Relaxed structures: In2Ga3As5

One point defect at a time was put into In2Ga3As5: In-on-Ga antisite (site 3 of 3); As vacancy (site 2 of 5); In interstitial. The perfect cell has 40 atoms. Its lattice was held, and the atoms relaxed.

A neutral In-on-Ga antisite (site 3 of 3) in In2Ga3As5 (Cm), 40-atom cell, relaxed in PBEsol:
40
Lattice="4.1227 7.1419 -0.0002 -8.2464 0.0006 0.0002 -4.1234 -2.3807 16.8843" pbc="T T T"
As -4.126 2.38 0.707
As -0.002 2.366 0.66
As -2.076 5.958 0.66
As 2.071 5.957 0.66
In -0.001 2.349 3.279
In -4.125 2.38 3.329
In -2.09 5.967 3.279
In 2.087 5.967 3.278
As -0.001 4.761 4.157
As -6.188 1.189 4.319
As -2.061 1.189 4.319
As -4.125 4.763 4.319
In 0.001 4.762 6.747
Ga -6.184 1.192 6.76
Ga -2.062 1.192 6.76
Ga -4.123 4.76 6.76
As -8.246 0.001 7.517
As -4.122 0.1 7.572
As -6.098 3.522 7.572
As -2.146 3.523 7.572
In -8.244 0.002 10.139
In -4.121 0.022 10.187
In -6.165 3.563 10.187
In -2.076 3.563 10.187
As -10.301 -1.185 11.143
As -6.188 -1.186 11.143
As -8.244 2.376 11.143
As -4.121 2.383 11.213
Ga -10.305 -1.188 13.584
Ga -6.19 -1.188 13.584
Ga -8.247 2.376 13.584
Ga -4.124 2.381 13.641
As -0.002 4.761 14.319
As -6.193 1.186 14.364
As -2.055 1.186 14.364
As -4.124 4.77 14.364
Ga -6.194 1.186 16.813
Ga -2.058 1.186 16.812
Ga -4.126 4.767 16.812
Ga -0.003 4.76 16.761

A neutral As vacancy (site 2 of 5) in In2Ga3As5 (Cm), 40-atom cell, relaxed in PBEsol:
39
Lattice="4.1227 7.1419 -0.0002 -8.2464 0.0006 0.0002 -4.1234 -2.3807 16.8843" pbc="T T T"
As 2.079 5.962 0.621
As -4.128 2.378 0.698
As 0.011 2.383 0.685
As -2.054 5.96 0.685
In 0.022 2.377 3.337
In -2.054 5.973 3.337
In 2.081 5.963 3.289
In -4.158 2.361 3.357
As -2.058 1.194 4.301
As -4.119 4.764 4.301
As 0.022 4.774 4.291
As -6.203 1.18 4.415
Ga -2.047 1.192 6.762
Ga -4.115 4.774 6.762
Ga 0 4.761 6.754
Ga -6.2 1.182 6.911
As -2.058 3.573 7.545
As -8.286 -0.022 7.617
As -4.089 -0.014 7.56
As -6.181 3.608 7.56
In -3.876 -0.178 10.221
In -2.06 3.572 10.221
In -6.216 3.875 10.221
In -8.612 -0.211 10.302
As -6.21 -1.119 11.068
As -8.198 2.324 11.068
As -4.188 2.344 11.068
Ga -6.172 -1.164 13.498
Ga -8.218 2.379 13.498
Ga -4.148 2.367 13.504
Ga -10.284 -1.176 13.667
As -6.186 1.19 14.347
As -2.055 1.218 14.281
As -4.097 4.753 14.281
As 0.005 4.764 14.269
Ga -12.335 -2.36 16.764
Ga -6.184 1.191 16.806
Ga -2.055 1.177 16.777
Ga -4.132 4.774 16.777
